Computed properties of Sr2RuZnO6 (C2/m)

The starting structure is a calculated one from the Alexandria database (agm003269885).

Method
Structure relaxed by r2SCAN in the program VASP. Relaxed separately: the machine-learned potential CHGNet 0.3.0.

Computing times, on virtual CPUs of a shared Intel Xeon server
Method | k-points | One run
r2SCAN (VASP) | 8×8×8 | not given
HSE06 (VASP) | 4×4×4 | not given
CHGNet 0.3.0 | n/a | under 1 s on 1 CPU
PBEsol+DMFT (w2dynamics) | 8×8×8 | 19 min on 8 CPUs
One run is the wall time to compute the 10-atom cell from scratch, at fixed geometry with those k-points, plus any analysis of its bands, orbitals and charges, which differs between methods. DMFT's k-points and times are for primitive cells, which can have fewer atoms, and one run covers its bands and all the iterations of its loop.

r2SCAN tends to overstate a metal's moments. r2SCAN often misses the gap of magnetic compounds like this one. The density of states is a broadened average over interpolated bands, and can be 20% or more from the value at the Fermi level itself. The spins were started parallel, and another order may lie lower.

Structure
data_Sr2RuZnO6
_symmetry_space_group_name_H-M 'C2/m'
_symmetry_Int_Tables_number 12
_cell_length_a 9.645
_cell_length_b 5.563
_cell_length_c 5.631
_cell_angle_alpha 90
_cell_angle_beta 125.55
_cell_angle_gamma 90
loop_
_atom_site_label
_atom_site_fract_x
_atom_site_fract_y
_atom_site_fract_z
O1 0.2592 0 0.2065
O2 0.0278 0.2578 0.2883
Zn1 0 0 0
Sr1 0.2502 0 0.7479
Ru1 0 0.5 0.5

Stability
At 0 K, CHGNet 0.3.0 finds a vibration that is very soft or unstable.

Properties
Formation energy (eV/atom): r2SCAN gives −2.111
Spin moment per atom (μB): r2SCAN gives 0.20
Volume per atom (Å³): r2SCAN gives 12.29, CHGNet 0.3.0 gives 12.68
Bulk modulus (GPa): CHGNet 0.3.0 gives 123
Density of states at E_F (states/eV per atom): r2SCAN gives 0.42

It has no band gap in r2SCAN, and the states at the Fermi level are mainly Ru d and O p. Dynamical mean-field theory (PBEsol+DMFT in w2dynamics; U = 4.8 eV and J = 0.62 eV on Ru d; a static U of 8 eV on O p) describes the paramagnet at 600 K. Such results depend on U and J, and some true Mott insulators stay metals. The paramagnet is a bad metal, in which d electrons of Ru scatter too strongly to form quasiparticles, so it has no mass enhancement. It has unscreened d moments of up to 1.4 μB.